Relaxed structures: Ge3SiC2

Hydrostatic pressure was applied to Ge3SiC2. The atoms and the lattice relaxed at each pressure.

Ge3SiC2 (Imm2), unstable to distortion according to a learned potential, relaxed in r2SCAN (VASP):
{"group": "Imm2", "cell": {"a": 3.369, "b": 3.611, "c": 15.328}, "sites": [["C", "2a", 0, 0, 0.347], ["C", "2b", 0, 0.5, 0.404], ["Ge", "2a", 0, 0, 0.6753], ["Ge", "2a", 0, 0, 0.9749], ["Ge", "2b", 0, 0.5, 0.7768], ["Si", "2b", 0, 0.5, 0.0719]]}

Ge3SiC2 (Imm2), unstable to distortion according to a learned potential, relaxed in PBEsol (GPAW):
{"group": "Imm2", "cell": {"a": 3.372, "b": 3.544, "c": 15.468}, "sites": [["C", "2a", 0, 0, 0.4018], ["C", "2b", 0, 0.5, 0.3495], ["Ge", "2a", 0, 0, 0.7791], ["Ge", "2b", 0, 0.5, 0.6748], ["Ge", "2b", 0, 0.5, 0.9729], ["Si", "2a", 0, 0, 0.0719]]}

Ge3SiC2 (Imm2), at 5 GPa, relaxed in r2SCAN (VASP):
{"group": "Imm2", "cell": {"a": 3.335, "b": 3.527, "c": 15.199}, "sites": [["C", "2a", 0, 0, 0.3477], ["C", "2b", 0, 0.5, 0.4033], ["Ge", "2a", 0, 0, 0.6748], ["Ge", "2a", 0, 0, 0.9744], ["Ge", "2b", 0, 0.5, 0.7775], ["Si", "2b", 0, 0.5, 0.0723]]}

Ge3SiC2 (Imm2), at 5 GPa, relaxed in PBEsol (GPAW):
{"group": "Imm2", "cell": {"a": 3.337, "b": 3.469, "c": 15.321}, "sites": [["C", "2a", 0, 0, 0.4011], ["C", "2b", 0, 0.5, 0.35], ["Ge", "2a", 0, 0, 0.7795], ["Ge", "2b", 0, 0.5, 0.6746], ["Ge", "2b", 0, 0.5, 0.9725], ["Si", "2a", 0, 0, 0.0723]]}
